Relaxed structures: InCu3Ga4O8

In InCu3Ga4O8, one Ga atom in 8 (site 1 of 2) was replaced by Si, Zn or Pb. All runs used one cell of 32 atoms, in which the atoms and the lattice relaxed.

InCu3Ga4O8 (Pmm2), relaxed in r2SCAN (our DFT code):
{"group": "Pmm2", "cell": {"a": 2.959, "b": 11.922, "c": 5.155}, "sites": [["Cu", "1a", 0, 0, 0.3496], ["Cu", "1b", 0, 0.5, 0.6662], ["Cu", "1c", 0.5, 0, 0.8177], ["Ga", "2g", 0, 0.2364, 0.0011], ["Ga", "2h", 0.5, 0.2428, 0.5016], ["In", "1d", 0.5, 0.5, 0.1607], ["O", "2g", 0, 0.1546, 0.3419], ["O", "2g", 0, 0.3346, 0.667], ["O", "2h", 0.5, 0.1558, 0.827], ["O", "2h", 0.5, 0.316, 0.1643]]}

InCu3Ga4O8 (Pmm2), relaxed in PBEsol (our DFT code):
{"group": "Pmm2", "cell": {"a": 2.964, "b": 11.899, "c": 5.161}, "sites": [["Cu", "1a", 0, 0, 0.3515], ["Cu", "1b", 0, 0.5, 0.6665], ["Cu", "1c", 0.5, 0, 0.8152], ["Ga", "2g", 0, 0.236, 0.0011], ["Ga", "2h", 0.5, 0.2431, 0.5019], ["In", "1d", 0.5, 0.5, 0.16], ["O", "2g", 0, 0.1542, 0.3424], ["O", "2g", 0, 0.3354, 0.6674], ["O", "2h", 0.5, 0.1552, 0.8266], ["O", "2h", 0.5, 0.3161, 0.1639]]}

InCu3Ga4O8 (Pmm2), relaxed in vdW-DF2 (VASP):
{"group": "Pmm2", "cell": {"a": 3.089, "b": 12.279, "c": 5.367}, "sites": [["Cu", "1a", 0, 0, 0.349], ["Cu", "1b", 0, 0.5, 0.6654], ["Cu", "1c", 0.5, 0, 0.8197], ["Ga", "2g", 0, 0.2355, 0.0027], ["Ga", "2h", 0.5, 0.2425, 0.5019], ["In", "1d", 0.5, 0.5, 0.1549], ["O", "2g", 0, 0.1547, 0.3431], ["O", "2g", 0, 0.3343, 0.6661], ["O", "2h", 0.5, 0.1559, 0.8273], ["O", "2h", 0.5, 0.3144, 0.1644]]}

InCu3Ga4O8 (Pmm2), relaxed in r2SCAN+SOC (our DFT code):
{"group": "Pmm2", "cell": {"a": 2.958, "b": 11.922, "c": 5.154}, "sites": [["Cu", "1a", 0, 0, 0.8178], ["Cu", "1c", 0.5, 0, 0.3493], ["Cu", "1d", 0.5, 0.5, 0.6662], ["Ga", "2g", 0, 0.2428, 0.5017], ["Ga", "2h", 0.5, 0.2364, 0.0011], ["In", "1b", 0, 0.5, 0.1606], ["O", "2g", 0, 0.1558, 0.827], ["O", "2g", 0, 0.3161, 0.1643], ["O", "2h", 0.5, 0.1546, 0.3419], ["O", "2h", 0.5, 0.3345, 0.6671]]}

InCu3Ga4O8 (Pmm2), relaxed in HSE06 (our DFT code):
{"group": "Pmm2", "cell": {"a": 2.966, "b": 11.906, "c": 5.182}, "sites": [["Cu", "1a", 0, 0, 0.3451], ["Cu", "1b", 0, 0.5, 0.6655], ["Cu", "1c", 0.5, 0, 0.823], ["Ga", "2g", 0, 0.2369, 0.001], ["Ga", "2h", 0.5, 0.2426, 0.5017], ["In", "1d", 0.5, 0.5, 0.16], ["O", "2g", 0, 0.1551, 0.3416], ["O", "2g", 0, 0.3342, 0.6667], ["O", "2h", 0.5, 0.1564, 0.8275], ["O", "2h", 0.5, 0.316, 0.1647]]}

Si substituting for Ga (site 1 of 2) in InCu3Ga4O8 (Pmm2), 1 in 8, relaxed in r2SCAN (our DFT code):
32
Lattice="-5.8623 0 0 2.9311 0.0117 5.0523 0 12.164 0.0293" pbc="T T T"
Ga -2.931 9.303 0.042
Si 0 9.316 0.035
O -4.523 10.303 0.829
O -1.34 10.303 0.829
Cu -4.462 0.005 0.851
Cu -1.4 0.005 0.851
O -4.398 1.845 0.865
O -1.464 1.845 0.865
O 0 8.309 1.566
O -2.931 3.968 1.676
O 0 3.968 1.679
Cu -2.931 6.002 1.693
Cu 0 6.004 1.666
O -2.931 8.294 1.71
Ga -4.397 2.91 2.521
Ga -1.465 2.91 2.521
Ga -1.466 9.265 2.554
Ga 1.466 9.265 2.554
O -2.931 1.849 3.348
O 0 1.837 3.348
Cu -2.931 0.014 3.404
O 0 10.286 3.391
Cu 0 12.159 3.368
O -2.931 10.319 3.522
O -1.462 3.835 4.218
O 1.462 3.835 4.218
In -1.469 6.053 4.194
In 1.469 6.053 4.194
O -1.597 8.421 4.326
O 1.597 8.421 4.326
Ga -2.931 2.88 5.056
Ga 0 2.863 5.055

Si substituting for Ga (site 1 of 2) in InCu3Ga4O8 (Pmm2), 1 in 8, relaxed in PBEsol (our DFT code):
32
Lattice="-5.8688 0 0 2.9344 0.0131 5.0594 0 12.1188 0.0328" pbc="T T T"
Ga -2.934 9.265 0.047
Si 0 9.28 0.038
O -4.528 10.265 0.839
O -1.34 10.265 0.839
Cu -4.473 0.003 0.859
Cu -1.396 0.003 0.859
O -4.403 1.833 0.869
O -1.466 1.833 0.869
O 0 8.251 1.571
O -2.934 3.977 1.677
O 0 3.978 1.68
Cu -2.934 6.003 1.693
Cu 0 6.007 1.665
O -2.934 8.232 1.715
Ga -4.402 2.91 2.523
Ga -1.466 2.91 2.523
Ga -1.468 9.221 2.562
Ga 1.468 9.221 2.562
O 0 1.828 3.349
Cu -2.934 0.015 3.407
O -2.934 1.84 3.35
O 0 10.25 3.398
Cu 0 12.113 3.369
O -2.934 10.283 3.527
O -1.463 3.826 4.227
O 1.463 3.826 4.227
In -1.469 6.032 4.198
In 1.469 6.032 4.198
O -1.599 8.384 4.338
O 1.599 8.384 4.338
Ga -2.934 2.87 5.064
Ga 0 2.852 5.063

Si substituting for Ga (site 1 of 2) in InCu3Ga4O8 (Pmm2), 1 in 8, relaxed in vdW-DF2 (VASP):
32
Lattice="-6.1084 0 0 3.0542 0.0087 5.2491 0 12.588 0.0222" pbc="T T T"
Ga -3.054 9.653 0.037
Si 0 9.656 0.026
O -4.72 10.678 0.845
O -1.388 10.678 0.845
Cu -4.646 0.009 0.876
Cu -1.462 0.009 0.876
O -4.582 1.906 0.897
O -1.526 1.906 0.897
O 0 8.65 1.605
O -3.054 4.063 1.746
O 0 4.066 1.747
Cu 0 6.15 1.717
Cu -3.054 6.14 1.758
O -3.054 8.644 1.768
Ga -4.582 2.98 2.625
Ga -1.527 2.98 2.625
Ga -1.528 9.616 2.643
Ga 1.528 9.616 2.643
Cu -3.054 0.012 3.547
O -3.054 1.905 3.484
O 0 1.896 3.483
O 0 10.649 3.521
Cu 0 12.584 3.503
O -3.054 10.687 3.666
O -1.524 3.949 4.381
O 1.524 3.949 4.381
In -1.529 6.268 4.351
In 1.529 6.268 4.351
O -1.678 8.74 4.49
O 1.678 8.74 4.49
Ga 0 2.948 5.25
Ga -3.054 2.965 5.251

Si substituting for Ga (site 1 of 2) in InCu3Ga4O8 (Pmm2), 1 in 8, relaxed in HSE06 (our DFT code):
32
Lattice="-5.874 0 0 2.937 0.0174 5.0859 0 12.1104 0.0433" pbc="T T T"
Ga -2.937 9.238 0.057
Si 0 9.27 0.053
Cu -4.461 0.005 0.863
Cu -1.413 0.005 0.863
O -4.406 1.849 0.872
O -1.468 1.849 0.872
O -4.534 10.245 0.858
O -1.34 10.245 0.858
O 0 8.25 1.594
O -2.937 3.973 1.686
O 0 3.971 1.688
Cu -2.937 6.001 1.706
Cu 0 6.014 1.668
O -2.937 8.24 1.743
Ga -4.407 2.91 2.533
Ga -1.467 2.91 2.533
Ga -1.468 9.218 2.591
Ga 1.468 9.218 2.591
Cu -2.937 0.021 3.42
O 0 1.836 3.364
O -2.937 1.854 3.364
O 0 10.228 3.429
Cu 0 12.105 3.409
O -2.937 10.273 3.56
O -1.462 3.815 4.244
O 1.462 3.815 4.244
In -1.475 6.02 4.216
In 1.475 6.02 4.216
O -1.603 8.396 4.376
O 1.603 8.396 4.376
Ga -2.937 2.882 5.087
Ga 0 2.862 5.086

Zn substituting for Ga (site 1 of 2) in InCu3Ga4O8 (Pmm2), 1 in 8, relaxed in r2SCAN (our DFT code):
32
Lattice="-5.9719 0 0 2.9859 -0.0294 5.1984 0 11.7884 -0.0671" pbc="T T T"
Ga -2.986 2.799 -0.012
Ga 0 2.789 -0.014
O -4.413 9.933 0.84
O -1.558 9.933 0.84
O -4.478 1.852 0.891
O -1.494 1.852 0.891
Cu -4.438 11.772 0.891
Cu -1.534 11.772 0.891
O -2.986 3.949 1.745
O 0 3.95 1.746
Cu -2.986 5.864 1.729
O -2.986 7.739 1.668
O 0 7.733 1.738
Cu 0 5.868 1.774
Ga -4.477 8.88 2.486
Ga -1.495 8.88 2.486
Ga -1.493 2.858 2.593
Ga 1.493 2.858 2.593
O -2.986 9.932 3.242
Cu -2.986 11.755 3.243
Cu 0 -0.015 3.342
O 0 9.951 3.305
O -2.986 1.819 3.416
O 0 1.828 3.415
O -1.432 8.001 4.215
O 1.432 8.001 4.215
O -1.492 3.736 4.342
O 1.492 3.736 4.342
In -1.512 5.933 4.513
In 1.512 5.933 4.513
Zn -2.986 9.037 5.084
Ga 0 9.008 5.068

Zn substituting for Ga (site 1 of 2) in InCu3Ga4O8 (Pmm2), 1 in 8, relaxed in PBEsol (our DFT code):
32
Lattice="-5.9815 0 0 2.9908 -0.0318 5.2063 0 11.7622 -0.0728" pbc="T T T"
Ga -2.991 2.788 -0.014
Ga 0 2.779 -0.016
O -4.426 9.915 0.834
O -1.556 9.915 0.834
O -4.485 1.841 0.89
O -1.496 1.841 0.89
Cu -4.444 11.747 0.894
Cu -1.537 11.747 0.894
O -2.991 3.946 1.745
O 0 3.946 1.746
Cu -2.991 5.849 1.729
O -2.991 7.716 1.66
O 0 7.709 1.73
Cu 0 5.851 1.776
Ga -4.485 8.854 2.481
Ga -1.497 8.854 2.481
Ga -1.495 2.852 2.594
Ga 1.495 2.852 2.594
O -2.991 9.911 3.24
Cu -2.991 11.728 3.231
Cu 0 -0.017 3.336
O 0 9.929 3.302
O -2.991 1.809 3.418
O 0 1.817 3.417
O -1.439 7.98 4.218
O 1.439 7.98 4.218
O -1.494 3.73 4.348
O 1.494 3.73 4.348
In -1.517 5.918 4.547
In 1.517 5.918 4.547
Zn -2.991 9.024 5.081
Ga 0 8.989 5.07

Zn substituting for Ga (site 1 of 2) in InCu3Ga4O8 (Pmm2), 1 in 8, relaxed in vdW-DF2 (VASP):
32
Lattice="-6.2139 0 0 3.107 -0.0381 5.4356 0 12.1237 -0.0882" pbc="T T T"
Ga -3.107 2.871 -0.021
O -4.661 1.904 0.924
O -1.553 1.904 0.924
O -4.594 10.204 0.851
O -1.62 10.204 0.851
Cu -4.625 12.103 0.895
Cu -1.589 12.103 0.895
O -3.107 4.047 1.829
O 0 4.051 1.835
Cu -3.107 6.018 1.813
O -3.107 7.946 1.752
O 0 7.951 1.82
Cu 0 6.027 1.869
Ga -4.656 9.113 2.571
Ga -1.557 9.113 2.571
Ga -1.552 2.939 2.708
Ga 1.552 2.939 2.708
O -3.107 10.202 3.356
O 0 10.229 3.429
Cu -3.107 12.083 3.372
Cu 0 -0.018 3.493
O -3.107 1.868 3.566
O 0 1.879 3.566
O -1.489 8.234 4.388
O 1.489 8.234 4.388
O -1.553 3.831 4.54
O 1.553 3.831 4.54
In -1.579 6.109 4.77
In 1.579 6.109 4.77
Zn -3.107 9.322 5.271
Ga 0 9.284 5.253
Ga -3.107 2.82 5.411

Zn substituting for Ga (site 1 of 2) in InCu3Ga4O8 (Pmm2), 1 in 8, relaxed in HSE06 (our DFT code):
32
Lattice="-6.0061 0 0 3.003 -0.043 5.2298 0 11.7413 -0.0987" pbc="T T T"
Ga -3.003 2.794 -0.009
Ga 0 2.79 -0.012
O -4.434 9.873 0.801
O -1.572 9.873 0.801
Cu -4.474 11.723 0.828
Cu -1.532 11.723 0.828
O -4.506 1.86 0.891
O -1.5 1.86 0.891
O -3.003 7.678 1.641
Cu -3.003 5.822 1.733
O 0 7.692 1.717
O -3.003 3.927 1.761
O 0 3.928 1.77
Cu 0 5.832 1.812
Ga -4.504 8.835 2.455
Ga -1.502 8.835 2.455
Ga -1.499 2.835 2.614
Ga 1.499 2.835 2.614
O -3.003 9.858 3.215
O 0 9.891 3.284
Cu -3.003 11.697 3.268
Cu 0 -0.021 3.386
O -3.003 1.825 3.446
O 0 1.828 3.442
O -1.422 7.937 4.191
O 1.422 7.937 4.191
O -1.492 3.73 4.372
O 1.492 3.73 4.372
In -1.564 5.911 4.567
In 1.564 5.911 4.567
Ga 0 8.968 5.045
Zn -3.003 8.996 5.063

Pb substituting for Ga (site 1 of 2) in InCu3Ga4O8 (Pmm2), 1 in 8, relaxed in r2SCAN (our DFT code):
32
Lattice="-6.0755 0 0 3.0378 -0.0099 5.2613 0 12.0028 -0.0226" pbc="T T T"
Pb 0 9.232 -0.003
O -4.552 1.897 0.903
O -1.524 1.897 0.903
Cu -4.435 0.057 1.01
Cu -1.641 0.057 1.01
O -4.364 10.211 0.959
O -1.711 10.211 0.959
Cu -3.038 5.974 1.74
O -3.038 7.98 1.743
O -3.038 3.98 1.759
O 0 3.964 1.754
Cu 0 5.93 1.808
O 0 7.906 1.858
Ga -4.557 2.91 2.615
Ga -1.519 2.91 2.615
Ga -4.545 9.051 2.577
Ga -1.53 9.051 2.577
Cu -3.038 0.027 3.334
O -3.038 10.18 3.293
Cu 0 0.008 3.371
O 0 1.854 3.448
O 0 10.162 3.365
O -3.038 1.861 3.452
O -1.385 8.18 4.283
O 1.385 8.18 4.283
O -1.52 3.741 4.383
O 1.52 3.741 4.383
In -1.515 5.943 4.54
In 1.515 5.943 4.54
Ga -3.038 2.814 5.243
Ga 0 2.831 5.242
Ga 0 9.186 5.177

Pb substituting for Ga (site 1 of 2) in InCu3Ga4O8 (Pmm2), 1 in 8, relaxed in PBEsol (our DFT code):
32
Lattice="-6.0917 0 0 3.0459 -0.0113 5.28 0 11.9508 -0.0261" pbc="T T T"
Pb 0 9.189 -0.011
O -4.563 1.889 0.902
O -1.529 1.889 0.902
Cu -4.436 0.058 1.023
Cu -1.655 0.058 1.023
O -4.368 10.172 0.957
O -1.724 10.172 0.957
O -3.046 3.979 1.767
O 0 3.961 1.76
Cu -3.046 5.95 1.753
Cu 0 5.905 1.807
O -3.046 7.921 1.754
O 0 7.846 1.869
Ga -4.568 2.906 2.618
Ga -1.523 2.906 2.618
Ga -4.554 8.997 2.573
Ga -1.538 8.997 2.573
Cu -3.046 0.024 3.326
O -3.046 10.137 3.291
Cu 0 0.008 3.362
O 0 10.121 3.358
O 0 1.844 3.45
O -3.046 1.85 3.455
O -1.38 8.131 4.286
O 1.38 8.131 4.286
O -1.524 3.73 4.394
O 1.524 3.73 4.394
In -1.52 5.921 4.638
In 1.52 5.921 4.638
Ga 0 9.165 5.167
Ga -3.046 2.795 5.252
Ga 0 2.813 5.251

Pb substituting for Ga (site 1 of 2) in InCu3Ga4O8 (Pmm2), 1 in 8, relaxed in vdW-DF2 (VASP):
32
Lattice="-6.3666 0 0 3.1833 -0.027 5.5602 0 12.2716 -0.0626" pbc="T T T"
O -4.767 1.947 0.939
O -1.599 1.947 0.939
O -4.534 10.404 0.945
O -1.832 10.404 0.945
Cu -4.639 0.042 1.059
Cu -1.728 0.042 1.059
O -3.183 4.08 1.9
O 0 4.077 1.885
Cu 0 6.073 1.92
O 0 8.067 1.928
Cu -3.183 6.068 1.964
O -3.183 8.025 1.985
Ga -4.733 9.181 2.646
Ga -1.633 9.181 2.646
Ga -4.775 2.996 2.751
Ga -1.591 2.996 2.751
O -3.183 10.384 3.383
O 0 10.407 3.431
Cu -3.183 0.004 3.483
Cu 0 0.02 3.487
O -3.183 1.894 3.621
O 0 1.906 3.606
O -1.41 8.372 4.458
O 1.41 8.372 4.458
O -1.59 3.804 4.626
O 1.59 3.804 4.626
In -1.583 6.093 5.034
In 1.583 6.093 5.034
Ga 0 9.532 5.247
Ga -3.183 2.825 5.492
Ga 0 2.841 5.487
Pb -3.183 9.434 5.475

Pb substituting for Ga (site 1 of 2) in InCu3Ga4O8 (Pmm2), 1 in 8, relaxed in r2SCAN+SOC (our DFT code):
32
Lattice="-6.0695 0 0 3.0347 -0.0096 5.256 0 12.0115 -0.0219" pbc="T T T"
Pb 0 9.236 -0.003
O -4.547 1.898 0.902
O -1.522 1.898 0.902
Cu -4.433 0.058 1.007
Cu -1.637 0.058 1.007
O -4.364 10.219 0.958
O -1.706 10.219 0.958
Cu -3.035 5.979 1.737
O -3.035 7.992 1.741
O -3.035 3.981 1.757
O 0 3.965 1.753
Cu 0 5.934 1.805
O 0 7.916 1.854
Ga -4.552 2.911 2.613
Ga -1.517 2.911 2.613
Ga -4.541 9.059 2.576
Ga -1.528 9.059 2.576
Cu -3.035 0.027 3.333
O -3.035 10.188 3.295
Cu 0 0.008 3.371
O -3.035 1.862 3.449
O 0 1.854 3.446
O 0 10.169 3.366
O -1.386 8.189 4.283
O 1.386 8.189 4.283
O -1.519 3.744 4.38
O 1.519 3.744 4.38
In -1.513 5.945 4.525
In 1.513 5.945 4.525
Ga -3.035 2.817 5.239
Ga 0 2.833 5.238
Ga 0 9.193 5.176

Pb substituting for Ga (site 1 of 2) in InCu3Ga4O8 (Pmm2), 1 in 8, relaxed in HSE06 (our DFT code):
32
Lattice="-6.0603 0 0 3.0302 -0.0067 5.2518 0 12.0917 -0.0152" pbc="T T T"
Pb 0 9.237 -0.002
O -4.543 1.898 0.897
O -1.517 1.898 0.897
O -4.42 10.283 0.937
O -1.641 10.283 0.937
Cu -4.477 0.055 0.955
Cu -1.583 0.055 0.955
O 0 3.963 1.749
Cu -3.03 6.02 1.743
O -3.03 8.119 1.741
O -3.03 3.974 1.752
Cu 0 5.967 1.787
O 0 8.047 1.831
Ga -4.545 2.918 2.609
Ga -1.516 2.918 2.609
Ga -4.538 9.162 2.592
Ga -1.523 9.162 2.592
O -3.03 10.267 3.346
Cu -3.03 0.036 3.39
Cu 0 0.015 3.416
O 0 10.248 3.398
O -3.03 1.872 3.453
O 0 1.863 3.452
O -1.4 8.274 4.299
O 1.4 8.274 4.299
O -1.516 3.758 4.376
O 1.516 3.758 4.376
In -1.505 5.952 4.497
In 1.505 5.952 4.497
Ga -3.03 2.839 5.24
Ga 0 2.848 5.24
Ga 0 9.253 5.209
